Trigonal InGa3N2As2 from first principles

InGa3N2As2 was derived from InGa3N2P2 (P3m1; itself made from GaN by substitution) by replacing P by As.

How was it computed?
We optimised the atoms and lattice with plane-wave PBEsol in VASP, keeping the symmetry. For comparison we relaxed it with the machine-learned potential MACE-MPA-0.

Computing times, on virtual CPUs of a shared server
Method | k-points | One run
PBEsol (VASP) | 11×11×3 | not given
MS2 (GPAW) | 11×11×3 | 5.6 min on 6 CPUs
MACE-MPA-0 | n/a | under 1 s on 1 CPU
One run is the wall time to compute the 8-atom cell from scratch, at fixed geometry with those k-points, plus any analysis of its bands, orbitals and charges, which differs between methods.

The density of states is a broadened average over interpolated bands, and can be 20% or more from the value at the Fermi level itself.

What does the calculation predict?
Method | Formation energy (eV/atom) | Volume per atom (Å³) | Bulk modulus (GPa) | Density of states at E_F (states/eV per atom)
PBEsol | 0.032 | 17.67 | n/a | 0.22
MACE-MPA-0 | −0.024 | 18.12 | 61 | n/a

It has no band gap in PBEsol.

What is known of its stability?
At 0 K, MACE-MPA-0 finds no imaginary vibration in a supercell of 32 atoms. In PBEsol it is unstable against its elements.

Where are the atoms?
The crystal is trigonal (P3m1). Its primitive cell in extended XYZ format, in Å:
8
Lattice="1.7995 -3.1169 0 -3.599 0 0 0 0 -12.6022" pbc="T T T"
N 0 0 -6.901
N 0 0 -0.88
As 0 -2.078 -10.521
As 0 -2.078 -3.931
Ga 0 -2.078 -6.404
Ga 0 0 -2.841
Ga 0 -2.078 -0.427
In 0 0 -9.052